Relaxed structures: Sb3In2GaSe6Te3

In a sheet of Sb3In2GaSe6Te3, every Sb atom was replaced by Al, Sc, As or Bi. Each began in the structure of Sb3In2GaSe6Te3, and the atoms and the in-plane lattice relaxed within its symmetry.

A sheet of Al3In2GaSe6Te3, relaxed in PBEsol (GPAW):
15
Lattice="0 6.8102 0 -5.8978 -3.4051 0 0 0 19.3665" pbc="T T F"
Se -2.012 -1.108 6.348
Se 0 2.217 6.348
Se -3.886 2.297 6.348
Ga 0 4.54 6.738
In -3.932 -2.27 7.928
In -1.966 1.135 7.928
Se -3.718 -0.124 9.641
Se 0 0.247 9.641
Se -2.18 3.282 9.641
Al -2.128 -1.042 11.342
Al 0 2.083 11.342
Al -3.77 2.364 11.342
Te 0 4.54 12.399
Te -3.932 -2.27 12.869
Te -1.966 1.135 12.869

A sheet of Sc3In2GaSe6Te3, relaxed in PBEsol (GPAW) (doubtful):
15
Lattice="0 6.7594 0 -5.8538 -3.3797 0 0 0 19.6218" pbc="T T F"
Se -3.983 2.206 6.483
Se 0 2.346 6.483
Se -1.87 5.586 6.483
Ga 0 4.506 7.664
In -3.903 -2.253 7.82
In -1.951 1.127 7.82
Se -3.926 0.014 9.621
Se -1.928 3.393 9.621
Se 0 6.732 9.621
Sc -1.962 -1.12 11.333
Sc 0 2.241 11.333
Sc -3.892 2.259 11.333
Te -3.903 -2.253 12.981
Te -1.951 1.127 12.981
Te 0 4.506 12.959

A sheet of As3In2GaSe6Te3, unstable to distortion according to a learned potential, relaxed in PBEsol (GPAW):
15
Lattice="0 6.7373 0 -5.8347 -3.3687 0 0 0 19.4212" pbc="T T F"
Se -3.997 2.184 6.435
Se 0 2.369 6.435
Se -1.838 5.553 6.435
In -3.89 -2.246 7.734
In -1.945 1.123 7.734
Ga 0 4.492 7.726
Se -3.928 0.022 9.525
Se -1.907 3.39 9.525
Se 0 6.694 9.525
As -1.955 -1.117 11.195
As 0 2.234 11.195
As -3.88 2.252 11.195
Te -3.89 -2.246 12.824
Te -1.945 1.123 12.824
Te 0 4.492 12.802

A sheet of Bi3In2GaSe6Te3, relaxed in PBEsol (GPAW):
15
Lattice="0 7.0022 0 -6.0641 -3.5011 0 0 0 19.9683" pbc="T T F"
Se -4.146 2.274 6.621
Se 0 2.454 6.621
Se -1.918 5.775 6.621
Ga 0 4.668 7.805
In -4.043 -2.334 7.873
In -2.021 1.167 7.873
Se -4.074 0.018 9.593
Se -1.99 3.519 9.593
Se 0 6.966 9.593
Bi -2.034 -1.16 11.536
Bi -4.031 2.341 11.536
Bi 0 2.32 11.536
Te -4.043 -2.334 13.407
Te -2.021 1.167 13.407
Te 0 4.668 13.384

A sheet of As3In2GaSe6Te3, held on the lattice of Sb3In2GaSe6Te3, relaxed in PBEsol (GPAW):
15
Lattice="0 6.9317 0 -6.003 -3.4658 0 0 0 19.7679" pbc="T T F"
Se -4.108 2.249 6.646
Se 0 2.433 6.646
Se -1.895 5.715 6.646
In -4.002 -2.311 7.901
In -2.001 1.155 7.901
Ga 0 4.621 7.861
Se -4.033 0.018 9.654
Se -1.97 3.484 9.654
Se 0 6.896 9.654
As -2.013 -1.149 11.277
As -3.99 2.317 11.277
As 0 2.297 11.277
Te -4.002 -2.311 12.85
Te -2.001 1.155 12.85
Te 0 4.621 12.832
